Relaxed structures: Sr2CaAu

Films of Sr2CaAu with (010) faces were cut to different thicknesses. Each has the bulk's composition, and bare surfaces. Indices refer to the conventional cell of the ordered crystal (Pnma). The in-plane lattice was held at the bulk's, and all atoms relaxed.

Sr2CaAu (Pnma), relaxed in PBEsol:
{"group": "Pnma", "cell": {"a": 7.96, "b": 10.304, "c": 7.106}, "sites": [["Au", "4c", 0.1269, 0.75, 0.9701], ["Ca", "4c", 0.0428, 0.25, 0.6573], ["Sr", "8d", 0.175, 0.0666, 0.1694]]}

The (010) surface of Sr2CaAu (Pnma), 5.2 Å film, relaxed in r2SCAN:
8
Lattice="7.2335 0 0 0 8.0146 0 0 0 16.7792" pbc="T T F"
Sr 4.861 2.651 6.518
Sr 5.989 6.659 6.518
Au 6.821 1.006 8.39
Ca 1.262 3.581 8.39
Au 4.029 5.013 8.39
Ca 2.354 7.589 8.39
Sr 4.861 2.651 10.262
Sr 5.989 6.659 10.262

The (010) surface of Sr2CaAu (Pnma), 5.2 Å film, relaxed in PBEsol:
8
Lattice="7.1058 0 0 0 7.9605 0 0 0 16.7792" pbc="T T F"
Sr 4.763 2.631 6.535
Sr 5.896 6.612 6.535
Au 6.683 0.996 8.39
Ca 1.223 3.565 8.39
Au 3.976 4.976 8.39
Ca 2.33 7.545 8.39
Sr 4.763 2.631 10.244
Sr 5.896 6.612 10.244

The (010) surface of Sr2CaAu (Pnma), 10.3 Å film, relaxed in r2SCAN:
16
Lattice="7.2335 0 0 0 8.0146 0 0 0 21.9313" pbc="T T F"
Sr 4.941 2.817 6.579
Sr 5.909 6.824 6.579
Ca 1.264 3.668 8.124
Ca 2.353 7.676 8.124
Au 6.951 1.085 8.553
Au 3.899 5.092 8.553
Sr 4.763 2.537 10.354
Sr 6.087 6.544 10.354
Sr 1.146 1.471 11.577
Sr 2.47 5.478 11.577
Au 3.334 2.922 13.379
Au 0.283 6.93 13.379
Ca 4.88 0.339 13.807
Ca 5.97 4.346 13.807
Sr 1.324 1.191 15.352
Sr 2.293 5.198 15.352

The (010) surface of Sr2CaAu (Pnma), 10.3 Å film, relaxed in PBEsol:
16
Lattice="7.1058 0 0 0 7.9605 0 0 0 21.9313" pbc="T T F"
Sr 4.852 2.78 6.642
Sr 5.807 6.76 6.642
Ca 1.225 3.647 8.209
Ca 2.328 7.627 8.209
Au 6.806 1.07 8.58
Au 3.853 5.05 8.58
Sr 4.656 2.514 10.366
Sr 6.003 6.495 10.366
Sr 1.103 1.466 11.566
Sr 2.45 5.446 11.566
Au 3.253 2.911 13.351
Au 0.3 6.891 13.351
Ca 4.778 0.334 13.722
Ca 5.881 4.314 13.722
Sr 1.299 1.2 15.289
Sr 2.254 5.18 15.289

The (010) surface of Sr2CaAu (Pnma), 15.5 Å film, relaxed in r2SCAN:
24
Lattice="7.2335 0 0 0 8.0146 0 0 0 27.0833" pbc="T T F"
Sr 4.927 2.778 6.475
Sr 5.923 6.785 6.475
Ca 1.246 3.626 8.118
Ca 2.371 7.634 8.118
Au 6.958 1.04 8.468
Au 3.892 5.047 8.468
Sr 4.805 2.53 10.234
Sr 6.045 6.537 10.234
Sr 1.212 1.366 11.592
Sr 2.405 5.373 11.592
Ca 4.774 0.299 13.542
Au 3.396 2.941 13.542
Ca 6.076 4.306 13.542
Au 0.221 6.948 13.542
Sr 1.212 1.366 15.491
Sr 2.405 5.373 15.491
Sr 4.805 2.53 16.85
Sr 6.045 6.537 16.85
Au 6.958 1.04 18.616
Au 3.892 5.047 18.616
Ca 1.246 3.626 18.966
Ca 2.371 7.634 18.966
Sr 4.927 2.778 20.609
Sr 5.923 6.785 20.609

The (010) surface of Sr2CaAu (Pnma), 15.5 Å film, relaxed in PBEsol:
24
Lattice="7.1058 0 0 0 7.9605 0 0 0 27.0833" pbc="T T F"
Sr 4.841 2.743 6.625
Sr 5.818 6.723 6.625
Ca 1.208 3.611 8.268
Ca 2.345 7.592 8.268
Au 6.814 1.031 8.576
Au 3.845 5.011 8.576
Sr 4.694 2.508 10.334
Sr 5.965 6.488 10.334
Sr 1.167 1.373 11.63
Sr 2.386 5.354 11.63
Ca 4.659 0.284 13.542
Au 3.331 2.927 13.542
Ca 6 4.265 13.542
Au 0.222 6.908 13.542
Sr 1.167 1.373 15.454
Sr 2.386 5.354 15.454
Sr 4.694 2.508 16.749
Sr 5.965 6.488 16.749
Au 6.814 1.031 18.507
Au 3.845 5.011 18.507
Ca 1.208 3.611 18.815
Ca 2.345 7.592 18.815
Sr 4.841 2.743 20.458
Sr 5.818 6.723 20.458

The (010) surface of Sr2CaAu (Pnma), 20.6 Å film, relaxed in r2SCAN:
32
Lattice="7.2335 0 0 0 8.0146 0 0 0 32.2353" pbc="T T F"
Sr 4.937 2.818 6.385
Sr 5.914 6.825 6.385
Ca 1.257 3.67 7.967
Ca 2.36 7.678 7.967
Au 6.959 1.089 8.37
Au 3.891 5.096 8.37
Sr 4.805 2.584 10.16
Sr 6.045 6.591 10.16
Sr 1.208 1.434 11.424
Sr 2.409 5.441 11.424
Au 3.389 2.992 13.307
Au 0.228 6.999 13.307
Ca 4.805 0.372 13.53
Ca 6.045 4.38 13.53
Sr 1.277 1.372 15.275
Sr 2.34 5.379 15.275
Sr 4.894 2.636 16.96
Sr 5.956 6.643 16.96
Ca 1.188 3.635 18.705
Ca 2.428 7.642 18.705
Au 7.006 1.015 18.929
Au 3.845 5.023 18.929
Sr 4.825 2.573 20.811
Sr 6.025 6.581 20.811
Sr 1.188 1.423 22.075
Sr 2.428 5.43 22.075
Au 3.342 2.918 23.865
Au 0.274 6.926 23.865
Ca 4.873 0.337 24.268
Ca 5.977 4.344 24.268
Sr 1.32 1.19 25.85
Sr 2.297 5.197 25.85

The (010) surface of Sr2CaAu (Pnma), 20.6 Å film, relaxed in PBEsol:
32
Lattice="7.1058 0 0 0 7.9605 0 0 0 32.2353" pbc="T T F"
Sr 4.849 2.79 6.631
Sr 5.81 6.77 6.631
Ca 1.215 3.654 8.248
Ca 2.338 7.634 8.248
Au 6.814 1.076 8.581
Au 3.844 5.057 8.581
Sr 4.693 2.55 10.348
Sr 5.965 6.53 10.348
Sr 1.164 1.422 11.606
Sr 2.389 5.402 11.606
Au 3.333 2.969 13.503
Au 0.22 6.949 13.503
Ca 4.668 0.335 13.591
Ca 5.991 4.315 13.591
Sr 1.204 1.393 15.396
Sr 2.349 5.373 15.396
Sr 4.757 2.588 16.839
Sr 5.901 6.568 16.839
Ca 1.115 3.646 18.645
Ca 2.438 7.626 18.645
Au 6.886 1.012 18.733
Au 3.773 4.992 18.733
Sr 4.717 2.559 20.63
Sr 5.942 6.539 20.63
Sr 1.14 1.43 21.887
Sr 2.412 5.41 21.887
Au 3.262 2.904 23.654
Au 0.291 6.884 23.654
Ca 4.768 0.327 23.987
Ca 5.891 4.307 23.987
Sr 1.296 1.19 25.604
Sr 2.257 5.17 25.604
